Relaxed structures: Zr4TiC5

One point defect at a time was put into Zr4TiC5: Ti-on-Zr antisite (site 1 of 2); N interstitial. The perfect cell has 30 atoms. Its lattice was held, and the atoms relaxed.

Zr4TiC5 (R-3m), relaxed in r2SCAN:
{"group": "R-3m", "cell": {"a": 3.286, "c": 40.099}, "sites": [["C", "3b", 0, 0, 0.5], ["C", "6c", 0, 0, 0.0984], ["C", "6c", 0, 0, 0.3031], ["Ti", "3a", 0, 0, 0], ["Zr", "6c", 0, 0, 0.2008], ["Zr", "6c", 0, 0, 0.3975]]}

Zr4TiC5 (R-3m), relaxed in PBEsol:
{"group": "R-3m", "cell": {"a": 3.257, "c": 39.734}, "sites": [["C", "3b", 0, 0, 0.5], ["C", "6c", 0, 0, 0.0983], ["C", "6c", 0, 0, 0.3032], ["Ti", "3a", 0, 0, 0], ["Zr", "6c", 0, 0, 0.2008], ["Zr", "6c", 0, 0, 0.3975]]}

A neutral Ti-on-Zr antisite (site 1 of 2) in Zr4TiC5 (R-3m), 30-atom cell, relaxed in r2SCAN:
30
Lattice="0 5.6918 0 4.9293 -2.8459 0 -1.6431 -0.9486 -13.3662" pbc="T T T"
C 0 0 -12.171
C 3.286 0 -12.171
C 1.643 2.846 -12.178
Zr 3.29 -1.895 -10.8
Zr 1.644 0.945 -10.801
Zr -0.003 3.797 -10.801
C 1.643 -0.949 -9.421
C 0 1.897 -9.421
C 3.286 1.898 -9.421
Zr 0 0 -8.042
Zr 3.286 0 -8.042
Zr 1.643 2.846 -8.044
C 3.287 -1.897 -6.66
C 1.643 0.948 -6.665
C 0 3.795 -6.665
Zr 1.645 -0.95 -5.285
Zr -0.003 1.896 -5.285
Zr 3.286 1.9 -5.285
C -0.032 0.019 -3.906
C 3.286 -0.037 -3.906
C 1.675 2.864 -3.906
Ti 3.286 -1.898 -2.583
Zr 1.643 0.948 -2.571
Zr 0 3.794 -2.571
C 1.685 -0.973 -1.253
C -0.042 1.873 -1.253
C 3.286 1.946 -1.253
Ti 4.912 -2.836 -0.029
Ti 3.286 -0.02 -0.029
Ti 1.661 2.856 -0.029

A neutral Ti-on-Zr antisite (site 1 of 2) in Zr4TiC5 (R-3m), 30-atom cell, relaxed in PBEsol:
30
Lattice="0 5.6419 0 4.886 -2.8209 0 -1.6287 -0.9403 -13.2447" pbc="T T T"
C 0 0 -12.068
C 3.257 0 -12.068
C 1.629 2.821 -12.072
Zr 3.259 -1.879 -10.705
Zr 1.629 0.939 -10.705
Zr -0.001 3.762 -10.705
C 1.629 -0.941 -9.337
C 0 1.881 -9.337
C 3.257 1.881 -9.337
Zr 0 0 -7.97
Zr 3.258 -0.001 -7.97
Zr 1.63 2.821 -7.971
C 3.258 -1.88 -6.599
C 1.629 0.94 -6.603
C 0 3.761 -6.603
Zr 1.629 -0.941 -5.235
Zr -0.001 1.88 -5.235
Zr 3.257 1.882 -5.235
C -0.033 0.019 -3.866
C 3.257 -0.039 -3.866
C 1.662 2.84 -3.866
Ti 3.257 -1.881 -2.556
Zr 1.628 0.94 -2.546
Zr 0 3.761 -2.546
C 1.67 -0.964 -1.238
C -0.041 1.857 -1.238
C 3.257 1.928 -1.238
Ti 4.874 -2.814 -0.029
Ti 3.257 -0.014 -0.029
Ti 1.641 2.828 -0.03

A neutral N interstitial in Zr4TiC5 (R-3m), 30-atom cell, relaxed in r2SCAN:
31
Lattice="0 5.6918 0 4.9293 -2.8459 0 -1.6431 -0.9486 -13.3662" pbc="T T T"
Ti 0.054 1.955 -13.356
N 0.052 -1.386 -13.059
C 0.059 -0.102 -12.33
C 3.272 -0.103 -12.091
C 1.764 2.746 -12.093
Zr 3.324 -1.946 -10.76
Zr 1.71 0.9 -10.762
Zr 0.052 3.715 -10.801
C 1.693 -1 -9.428
C 3.345 1.846 -9.431
C 0.053 1.856 -9.431
Zr 0.054 -0.024 -8.061
Zr 3.337 -0.019 -8.049
Zr 1.697 2.828 -8.047
C 3.339 -1.891 -6.688
C 1.698 0.956 -6.688
C 0.052 3.799 -6.69
Zr 1.696 -0.915 -5.328
Zr 0.051 1.924 -5.345
Zr 3.342 1.925 -5.345
C 0.044 0.058 -3.946
C 3.346 0.058 -3.945
C 1.695 2.91 -3.933
Zr 3.35 -1.825 -2.633
Zr 1.697 1.049 -2.632
Zr 0.044 3.867 -2.631
C 0.07 1.965 -1.243
C 3.319 1.967 -1.244
C 1.691 -0.781 -1.081
Ti 3.61 0.116 -0.051
Ti 4.713 2.961 -0.056

A neutral N interstitial in Zr4TiC5 (R-3m), 30-atom cell, relaxed in PBEsol:
31
Lattice="0 5.6419 0 4.886 -2.8209 0 -1.6287 -0.9403 -13.2447" pbc="T T T"
Ti 0.053 1.922 -13.235
N 0.052 -1.395 -12.936
C 0.056 -0.115 -12.223
C 3.249 -0.081 -11.985
C 1.743 2.742 -11.986
Zr 3.299 -1.923 -10.665
Zr 1.692 0.899 -10.666
Zr 0.052 3.688 -10.691
C 1.68 -0.984 -9.34
C 0.052 1.845 -9.341
C 3.314 1.837 -9.343
Zr 0.053 -0.018 -7.986
Zr 3.307 -0.014 -7.975
Zr 1.683 2.807 -7.973
C 3.309 -1.873 -6.628
C 1.683 0.949 -6.628
C 0.052 3.768 -6.629
Zr 1.681 -0.908 -5.278
Zr 0.051 1.907 -5.294
Zr 3.312 1.909 -5.294
C 0.043 0.055 -3.913
C 3.318 0.055 -3.913
C 1.68 2.878 -3.903
Zr 3.316 -1.813 -2.604
Zr 1.682 1.031 -2.61
Zr 0.047 3.829 -2.603
C 0.077 1.942 -1.232
C 3.283 1.943 -1.233
C 1.678 -0.782 -1.07
Ti 3.578 0.115 -0.054
Ti 4.671 2.935 -0.057
